Crystal record: Cd8S2O3SeTe2 (Pmm2)

This crystal was derived from Cd8S5SeTe2 (Pmm2; itself made from CdS by substitution) by replacing 60% of the S by O in an ordered pattern.

How was it computed?
Structure relaxed by r2SCAN in the program VASP. Relaxed separately: PBEsol (VASP) and the machine-learned potential SevenNet-0.

Computing times, on virtual CPUs of a shared Intel Xeon server
Method | k-points | One run
r2SCAN (VASP) | 7×4×3 | not given
r2SCAN (GPAW) | 7×4×3 | 19 min on 8 CPUs
PBEsol (VASP) | 7×4×3 | not given
mTASK (VASP) | 7×4×3 | not given
HSE06 (VASP) | 4×2×2 | not given
SevenNet-0 | n/a | under 1 s on 1 CPU
One run is the wall time to compute the 16-atom cell from scratch, at fixed geometry with those k-points, plus any analysis of its bands, orbitals and charges, which differs between methods.

The formation energy's elemental references include the S8 molecule.

What does the calculation predict?
Formation energy (eV/atom): r2SCAN gives −0.762, PBEsol gives −0.598, SevenNet-0 gives −0.660
Volume per atom (Å³): r2SCAN gives 23.83, PBEsol gives 23.39, SevenNet-0 gives 24.95
Bulk modulus (GPa): SevenNet-0 gives 57

It has no band gap in r2SCAN. mTASK in the program VASP disagrees on the band gap, giving 0.36 eV.

What is known of its stability?
At 0 K, SevenNet-0 finds no imaginary vibration in a supercell of 32 atoms.

Where are the atoms?
data_Cd8S2O3SeTe2
_symmetry_space_group_name_H-M 'Pmm2'
_symmetry_Int_Tables_number 25
_cell_length_a 4.168
_cell_length_b 8.382
_cell_length_c 10.914
_cell_angle_alpha 90
_cell_angle_beta 90
_cell_angle_gamma 90
loop_
_atom_site_label
_atom_site_fract_x
_atom_site_fract_y
_atom_site_fract_z
S1 0 0.2634 0.6431
O1 0.5 0 0.8553
O2 0.5 0.5 0.854
O3 0.5 0.5 0.3956
Se1 0.5 0 0.3878
Cd1 0 0 0.9443
Cd2 0.5 0.2842 0.2762
Cd3 0 0 0.5321
Cd4 0 0.5 0.4931
Cd5 0.5 0.2512 0.7757
Cd6 0 0.5 0.9329
Te1 0 0.2569 0.1074